Relaxed structures: In2PSb

Shear strain was applied to In2PSb between [1-100] and [11-20]. The strain is the decrease of the right angle between them, in hundredths of a radian. Indices refer to the conventional cell of the ordered crystal (R3m). On the cubic axes of the simpler crystal in which P and Sb aren't told apart, [11-20] is of the type <110> and [1-100] is of the type <211>. Only the atoms relaxed in the strained cells.

In2PSb (R3m), relaxed in vdW-DF (SIESTA):
{"group": "R3m", "cell": {"a": 4.544, "c": 44.654}, "sites": [["In", "3a", 0, 0, 0], ["In", "3a", 0, 0, 0.2573], ["In", "3a", 0, 0, 0.4997], ["In", "3a", 0, 0, 0.7425], ["P", "3a", 0, 0, 0.6838], ["P", "3a", 0, 0, 0.9407], ["Sb", "3a", 0, 0, 0.1915], ["Sb", "3a", 0, 0, 0.4346]]}

In2PSb (R3m), +1.5% shear strain between [1-100] and [11-20], relaxed in PBEsol (VASP):
8
Lattice="3.7802 -2.1635 0 -0.0329 -4.384 0 -1.2491 2.1825 -14.3514" pbc="T T T"
P 2.499 -4.364 -11.789
In 0.001 -0.008 -11.083
Sb 0.001 0.003 -8.252
In 1.25 -2.197 -7.161
Sb 1.247 -2.169 -4.366
In 2.496 -4.369 -3.264
P 2.498 -4.356 -0.727
In 0 -0.001 -0.001

In2PSb (R3m), +1.5% shear strain between [1-100] and [11-20], relaxed in r2SCAN (VASP):
8
Lattice="3.7986 -2.1741 0 -0.033 -4.4053 0 -1.2552 2.1931 -14.4389" pbc="T T T"
P 2.512 -4.386 -11.871
In 0.002 -0.008 -11.125
Sb -0.001 0.002 -8.288
In 1.254 -2.208 -7.203
Sb 1.255 -2.179 -4.391
In 2.51 -4.39 -3.302
P 2.51 -4.377 -0.747
In -0.033 -4.405 0

In2PSb (R3m), +3% shear strain between [1-100] and [11-20], relaxed in PBEsol (VASP):
8
Lattice="3.7638 -2.1351 0 -0.0658 -4.384 0 -1.2327 2.173 -14.3514" pbc="T T T"
P 2.467 -4.347 -11.79
In 0.003 -0.02 -11.081
Sb 0.002 0.009 -8.251
In 1.235 -2.196 -7.161
Sb 1.227 -2.149 -4.366
In 2.46 -4.355 -3.265
P 2.466 -4.326 -0.728
In -0.065 -4.384 -0.001

In2PSb (R3m), +3% shear strain between [1-100] and [11-20], relaxed in r2SCAN (VASP):
8
Lattice="3.7821 -2.1454 0 -0.0661 -4.4053 0 -1.2387 2.1836 -14.4389" pbc="T T T"
P 2.481 -4.366 -11.87
In 0.004 -0.016 -11.128
Sb -0.003 0.007 -8.289
In 1.235 -2.209 -7.203
Sb 1.238 -2.158 -4.391
In 2.477 -4.374 -3.3
P 2.477 -4.352 -0.747
In 0 -0.002 0.001

In2PSb (R3m), +3% shear strain between [1-100] and [11-20], relaxed in vdW-DF (SIESTA):
8
Lattice="3.9011 -2.2129 0 -0.0682 -4.5439 0 -1.2776 2.2523 -14.8856" pbc="T T T"
In -1.345 -2.291 -14.882
P 2.555 -4.501 -12.235
In 0.001 -0.012 -11.482
Sb -0.001 0.009 -8.547
In 1.278 -2.273 -7.428
Sb 1.277 -2.235 -4.523
In 2.556 -4.518 -3.396
P 2.555 -4.489 -0.77

In2PSb (R3m), +4.5% shear strain between [1-100] and [11-20], relaxed in PBEsol (VASP):
8
Lattice="3.7474 -2.1066 0 -0.0986 -4.384 0 -1.2162 2.1635 -14.3514" pbc="T T T"
P 2.434 -4.326 -11.791
In 0.003 -0.028 -11.076
Sb 0.002 0.011 -8.248
In 1.219 -2.2 -7.16
Sb 1.211 -2.126 -4.366
In 2.427 -4.339 -3.269
P 2.433 -4.299 -0.731
In 0.002 -0.001 -0.001

In2PSb (R3m), +4.5% shear strain between [1-100] and [11-20], relaxed in r2SCAN (VASP):
8
Lattice="3.7656 -2.1168 0 -0.0991 -4.4053 0 -1.2222 2.1741 -14.4389" pbc="T T T"
In -1.221 2.172 -14.437
P 2.449 -4.346 -11.868
In 0.007 -0.024 -11.132
Sb -0.004 0.012 -8.291
In 1.219 -2.209 -7.203
Sb 1.219 -2.138 -4.392
In 2.442 -4.36 -3.297
P 2.444 -4.324 -0.745

In2PSb (R3m), +4.5% shear strain between [1-100] and [11-20], relaxed in vdW-DF (SIESTA):
8
Lattice="3.884 -2.1834 0 -0.1022 -4.5439 0 -1.2606 2.2425 -14.8856" pbc="T T T"
In -1.258 2.24 -14.881
P 2.523 -4.482 -12.236
In 0.004 -0.02 -11.478
Sb -0.003 0.009 -8.545
In 1.259 -2.278 -7.428
Sb 1.257 -2.207 -4.523
In 2.519 -4.495 -3.4
P 2.523 -4.464 -0.773
